Crystal record: Mn2Co3Au3 (Pmmm)

This crystal was modelled from Mn2Pd3Cu3 (Pmmm) by replacing Cu by Au, then replacing Pd by Co.

How was it computed?
We optimised the atoms and lattice with plane-wave PBEsol, keeping the symmetry. For comparison we relaxed it with the hybrid HSE06 and the machine-learned potential MACE-MPA-0.

Computing times, on virtual CPUs of a shared AMD EPYC server
Method | k-points | One run
PBEsol | 9×9×5 | 1.7 min on 1 CPU
r2SCAN | 9×9×5 | 1.7 min on 1 CPU
HSE06 | 7×7×4 | 1.7 min on 8 CPUs
HISS | 7×7×4 | 1.8 min on 8 CPUs
MACE-MPA-0 | n/a | under 1 s on 1 CPU
PBEsol+DMFT (w2dynamics) | 10×10×6 | not given
One run is the wall time to compute the 8-atom cell from scratch, at fixed geometry with those k-points, plus any analysis of its bands, orbitals and charges, which differs between methods. DMFT's k-points and times are for primitive cells, which can have fewer atoms, and one run covers its bands and all the iterations of its loop.

The formation energy's elemental references include antiferromagnetic fcc Mn. HSE06 tends to make a metal's bands too wide and its moments too large, so a GGA is often nearer to measurement. Bulk Mn2Co3Au3 was computed with parallel spins. At its relaxed geometry under PBEsol, one antiparallel start ends about 45 meV per magnetic atom higher, and no other order was tried.

Where are the atoms?
data_Mn2Co3Au3
_symmetry_space_group_name_H-M 'Pmmm'
_symmetry_Int_Tables_number 47
_cell_length_a 3.789
_cell_length_b 3.794
_cell_length_c 7.503
_cell_angle_alpha 90
_cell_angle_beta 90
_cell_angle_gamma 90
loop_
_atom_site_label
_atom_site_fract_x
_atom_site_fract_y
_atom_site_fract_z
Mn1 0 0 0.2323
Au1 0 0.5 0.5
Au2 0.5 0.5 0.2389
Co1 0.5 0 0
Co2 0.5 0 0.5
Co3 0 0.5 0

What does the calculation predict?
Formation energy (eV/atom): PBEsol gives 0.129, HSE06 gives −0.262, MACE-MPA-0 gives 0.098
Spin moment per atom (μB): PBEsol gives 1.47, HSE06 gives 1.83
Volume per atom (Å³): PBEsol gives 13.48, HSE06 gives 15.19, MACE-MPA-0 gives 14.44
Bulk modulus (GPa): PBEsol gives 176, MACE-MPA-0 gives 148

It has no band gap in PBEsol, and the states at the Fermi level are mainly Co d. It has none in HSE06 or HISS either. Dynamical mean-field theory (PBEsol+DMFT in w2dynamics; U = 7.3 eV and J = 0.88 eV on Co d; U = 6 eV and J = 0.76 eV on Mn d) describes the paramagnet at 600 K. Such results depend on U and J. The paramagnet is a metal whose carriers scatter off the localised d electrons of Mn, so no mass enhancement is given. It has unscreened d moments of up to 3.7 μB.

What is known of its stability?
At 0 K, PBEsol finds no imaginary vibration at the zone centre. In PBEsol it is unstable against its elements.